LiH4N3C3O4 (P-1)

This crystal was derived from NaH4N3C3O4 (P-1) by replacing Na by Li.

The geometry is from PBE+D3(BJ) (VASP, 520 eV cutoff) under symmetry constraints. Single-point runs followed with r2SCAN+D3(BJ) (GPAW).

Computing times, on virtual CPUs of a shared server
Method | k-points | One run
PBE+D3(BJ) (VASP) | 6×3×3 | not given
r2SCAN+D3(BJ) (GPAW) | 6×3×3 | 7.7 min on 16 CPUs
One run is the wall time to compute the 30-atom cell from scratch, at fixed geometry with those k-points, plus any analysis of its bands, orbitals and charges, which differs between methods.

The formation energy's elemental references include diamond-cubic C.

Triclinic, P-1 (No. 2), with a = 3.406 Å, b = 9.020 Å, c = 9.030 Å, α = 89.8°, β = 89.5°, γ = 83.4°
H 2i (0.533, 0.010, 0.877), 2i (0.009, 0.351, 0.339), 2i (0.038, 0.700, 0.492), 2i (0.874, 0.399, 0.048)
C 2i (0.129, 0.614, 0.187), 2i (0.317, 0.836, 0.279), 2i (0.314, 0.801, 0.013)
N 2i (0.194, 0.665, 0.043), 2i (0.193, 0.701, 0.304), 2i (0.372, 0.884, 0.136)
O 2i (0.633, 0.154, 0.116), 2i (0.614, 0.077, 0.618), 2i (0.007, 0.488, 0.200), 2i (0.021, 0.262, 0.405)
Li 2i (0.546, 0.136, 0.401)

Li has 4 O at 2.01 to 2.08 Å; C has 2 N at 1.35 to 1.40 and 1 O at 1.25 to 1.26 Å.

Property | PBE+D3(BJ) | r2SCAN+D3(BJ)
Band gap (eV) | 4.64 | 5.12
Formation energy (eV/atom) | −0.935 | n/a
Volume per atom (Å³) | 9.18 | n/a
Harmonic-mean electron mass (m_e) | 2.954 | n/a

In PBE+D3(BJ) the gap is nearly direct; the valence edge is mainly O p and N p; the conduction edge is mainly C p and O p.